Relaxed structures: Zr3Zn3N

In Zr3Zn3N, one Zr atom in 12 was replaced by V or Cd. All runs used one cell of 28 atoms, in which the atoms and the lattice relaxed.

Zr3Zn3N (Fd-3m), relaxed in HSEsol:
{"group": "Fd-3m", "origin": 2, "cell": {"a": 12.005}, "sites": [["N", "16d", 0, 0, 0.5], ["Zn", "16c", 0, 0, 0], ["Zn", "32e", 0.0445, 0.0445, 0.2055], ["Zr", "48f", 0.0616, 0.375, 0.875]]}

V substituting for Zr in Zr3Zn3N (Fd-3m), 1 in 12, relaxed in r2SCAN:
{"group": "Imm2", "cell": {"a": 8.417, "b": 8.515, "c": 12.104}, "sites": [["N", "4c", 0.239, 0.5, 0.6233], ["N", "4d", 0, 0.2507, 0.8777], ["V", "2b", 0, 0.5, 0.5901], ["Zn", "4c", 0.1591, 0.5, 0.3286], ["Zn", "4c", 0.1601, 0, 0.4183], ["Zn", "4c", 0.2459, 0, 0.6242], ["Zn", "4d", 0, 0.1671, 0.5774], ["Zn", "4d", 0, 0.2494, 0.3722], ["Zn", "4d", 0, 0.3391, 0.1679], ["Zr", "2a", 0, 0, 0.1805], ["Zr", "2a", 0, 0, 0.8172], ["Zr", "2b", 0, 0.5, 0.9393], ["Zr", "8e", 0.1858, 0.3126, 0.7493], ["Zr", "8e", 0.1951, 0.1867, 0.9991]]}

V substituting for Zr in Zr3Zn3N (Fd-3m), 1 in 12, relaxed in PBEsol:
{"group": "Imm2", "cell": {"a": 8.351, "b": 8.447, "c": 12.01}, "sites": [["N", "4c", 0.2395, 0.5, 0.6233], ["N", "4d", 0, 0.2508, 0.8776], ["V", "2b", 0, 0.5, 0.5891], ["Zn", "4c", 0.1595, 0.5, 0.329], ["Zn", "4c", 0.1604, 0, 0.4184], ["Zn", "4c", 0.2458, 0, 0.6243], ["Zn", "4d", 0, 0.1687, 0.5777], ["Zn", "4d", 0, 0.2496, 0.3724], ["Zn", "4d", 0, 0.3388, 0.1677], ["Zr", "2a", 0, 0, 0.1802], ["Zr", "2a", 0, 0, 0.8166], ["Zr", "2b", 0, 0.5, 0.9394], ["Zr", "8e", 0.1857, 0.3127, 0.7493], ["Zr", "8e", 0.1948, 0.1867, 0.9992]]}

V substituting for Zr in Zr3Zn3N (Fd-3m), 1 in 12, relaxed in r2SCAN+SOC:
{"group": "Imm2", "cell": {"a": 8.417, "b": 8.513, "c": 12.103}, "sites": [["N", "4c", 0.2387, 0.5, 0.6233], ["N", "4d", 0, 0.2507, 0.8777], ["V", "2b", 0, 0.5, 0.5902], ["Zn", "4c", 0.159, 0.5, 0.3285], ["Zn", "4c", 0.1601, 0, 0.4183], ["Zn", "4c", 0.2457, 0, 0.6243], ["Zn", "4d", 0, 0.1671, 0.5773], ["Zn", "4d", 0, 0.2494, 0.3721], ["Zn", "4d", 0, 0.3391, 0.168], ["Zr", "2a", 0, 0, 0.1804], ["Zr", "2a", 0, 0, 0.8174], ["Zr", "2b", 0, 0.5, 0.9396], ["Zr", "8e", 0.1858, 0.3124, 0.7492], ["Zr", "8e", 0.1953, 0.1871, 0.999]]}

V substituting for Zr in Zr3Zn3N (Fd-3m), 1 in 12, relaxed in HSE06:
{"group": "Imm2", "cell": {"a": 8.432, "b": 8.548, "c": 12.151}, "sites": [["N", "4c", 0.237, 0.5, 0.6233], ["N", "4d", 0, 0.2507, 0.8777], ["V", "2b", 0, 0.5, 0.5963], ["Zn", "4c", 0.1606, 0.5, 0.3289], ["Zn", "4c", 0.1619, 0, 0.4178], ["Zn", "4c", 0.2449, 0, 0.6248], ["Zn", "4d", 0, 0.17, 0.5776], ["Zn", "4d", 0, 0.2474, 0.3702], ["Zn", "4d", 0, 0.3371, 0.1665], ["Zr", "2a", 0, 0, 0.1754], ["Zr", "2a", 0, 0, 0.8205], ["Zr", "2b", 0, 0.5, 0.9364], ["Zr", "8e", 0.1856, 0.314, 0.7504], ["Zr", "8e", 0.1944, 0.186, 0.9991]]}

V substituting for Zr in Zr3Zn3N (Fd-3m), 1 in 12, relaxed in HSEsol:
{"group": "Imm2", "cell": {"a": 8.36, "b": 8.46, "c": 12.041}, "sites": [["N", "4c", 0.237, 0.5, 0.3768], ["N", "4d", 0, 0.2506, 0.1222], ["V", "2b", 0, 0.5, 0.4055], ["Zn", "4c", 0.1596, 0.5, 0.6714], ["Zn", "4c", 0.1609, 0, 0.5818], ["Zn", "4c", 0.2451, 0, 0.3753], ["Zn", "4d", 0, 0.1688, 0.4228], ["Zn", "4d", 0, 0.248, 0.6291], ["Zn", "4d", 0, 0.3382, 0.8327], ["Zr", "2a", 0, 0, 0.1815], ["Zr", "2a", 0, 0, 0.8228], ["Zr", "2b", 0, 0.5, 0.0615], ["Zr", "8e", 0.1858, 0.3132, 0.2501], ["Zr", "8e", 0.195, 0.1867, 0.0011]]}

Cd substituting for Zr in Zr3Zn3N (Fd-3m), 1 in 12, relaxed in r2SCAN:
{"group": "Imm2", "cell": {"a": 8.47, "b": 8.626, "c": 12.106}, "sites": [["Cd", "2b", 0, 0.5, 0.0452], ["N", "4c", 0.2495, 0.5, 0.3795], ["N", "4d", 0, 0.2356, 0.1295], ["Zn", "4c", 0.159, 0.5, 0.6699], ["Zn", "4c", 0.1628, 0, 0.5797], ["Zn", "4c", 0.2461, 0, 0.3702], ["Zn", "4d", 0, 0.1619, 0.4217], ["Zn", "4d", 0, 0.2478, 0.6236], ["Zn", "4d", 0, 0.3338, 0.8262], ["Zr", "2a", 0, 0, 0.1923], ["Zr", "2a", 0, 0, 0.8145], ["Zr", "2b", 0, 0.5, 0.4403], ["Zr", "8e", 0.1845, 0.1867, 0.0017], ["Zr", "8e", 0.1846, 0.3165, 0.2501]]}

Cd substituting for Zr in Zr3Zn3N (Fd-3m), 1 in 12, relaxed in PBEsol:
{"group": "Imm2", "cell": {"a": 8.402, "b": 8.55, "c": 12.009}, "sites": [["Cd", "2b", 0, 0.5, 0.0453], ["N", "4c", 0.2495, 0.5, 0.3793], ["N", "4d", 0, 0.2366, 0.1292], ["Zn", "4c", 0.1599, 0.5, 0.6697], ["Zn", "4c", 0.1636, 0, 0.5797], ["Zn", "4c", 0.2463, 0, 0.3703], ["Zn", "4d", 0, 0.1623, 0.4212], ["Zn", "4d", 0, 0.2477, 0.6235], ["Zn", "4d", 0, 0.3337, 0.8264], ["Zr", "2a", 0, 0, 0.1925], ["Zr", "2a", 0, 0, 0.8149], ["Zr", "2b", 0, 0.5, 0.4411], ["Zr", "8e", 0.1847, 0.3165, 0.2502], ["Zr", "8e", 0.185, 0.1873, 0.0017]]}

Cd substituting for Zr in Zr3Zn3N (Fd-3m), 1 in 12, relaxed in r2SCAN+SOC:
{"group": "Imm2", "cell": {"a": 8.468, "b": 8.621, "c": 12.109}, "sites": [["Cd", "2b", 0, 0.5, 0.9546], ["N", "4c", 0.2494, 0.5, 0.6205], ["N", "4d", 0, 0.2355, 0.8705], ["Zn", "4c", 0.159, 0.5, 0.33], ["Zn", "4c", 0.1628, 0, 0.4205], ["Zn", "4c", 0.2461, 0, 0.6299], ["Zn", "4d", 0, 0.1619, 0.5783], ["Zn", "4d", 0, 0.2477, 0.3764], ["Zn", "4d", 0, 0.3339, 0.1739], ["Zr", "2a", 0, 0, 0.1856], ["Zr", "2a", 0, 0, 0.8075], ["Zr", "2b", 0, 0.5, 0.5594], ["Zr", "8e", 0.1845, 0.1867, 0.9983], ["Zr", "8e", 0.1846, 0.3167, 0.75]]}

Cd substituting for Zr in Zr3Zn3N (Fd-3m), 1 in 12, relaxed in HSE06:
{"group": "Imm2", "cell": {"a": 8.483, "b": 8.678, "c": 12.144}, "sites": [["Cd", "2b", 0, 0.5, 0.9527], ["N", "4c", 0.2493, 0.5, 0.6208], ["N", "4d", 0, 0.2334, 0.8703], ["Zn", "4c", 0.1601, 0.5, 0.3311], ["Zn", "4c", 0.1641, 0, 0.4196], ["Zn", "4c", 0.2459, 0, 0.6302], ["Zn", "4d", 0, 0.1642, 0.579], ["Zn", "4d", 0, 0.2478, 0.3764], ["Zn", "4d", 0, 0.331, 0.1731], ["Zr", "2a", 0, 0, 0.1847], ["Zr", "2a", 0, 0, 0.8085], ["Zr", "2b", 0, 0.5, 0.5615], ["Zr", "8e", 0.1824, 0.1836, 0.9982], ["Zr", "8e", 0.1828, 0.3188, 0.7498]]}

Cd substituting for Zr in Zr3Zn3N (Fd-3m), 1 in 12, relaxed in HSEsol:
{"group": "Imm2", "cell": {"a": 8.408, "b": 8.578, "c": 12.032}, "sites": [["Cd", "2b", 0, 0.5, 0.9531], ["N", "4c", 0.2493, 0.5, 0.6207], ["N", "4d", 0, 0.2352, 0.8707], ["Zn", "4c", 0.1597, 0.5, 0.3305], ["Zn", "4c", 0.1637, 0, 0.4201], ["Zn", "4c", 0.2463, 0, 0.6297], ["Zn", "4d", 0, 0.1629, 0.5786], ["Zn", "4d", 0, 0.2477, 0.3764], ["Zn", "4d", 0, 0.3327, 0.1735], ["Zr", "2a", 0, 0, 0.1853], ["Zr", "2a", 0, 0, 0.8079], ["Zr", "2b", 0, 0.5, 0.5603], ["Zr", "8e", 0.1834, 0.1856, 0.9984], ["Zr", "8e", 0.1838, 0.3177, 0.7499]]}
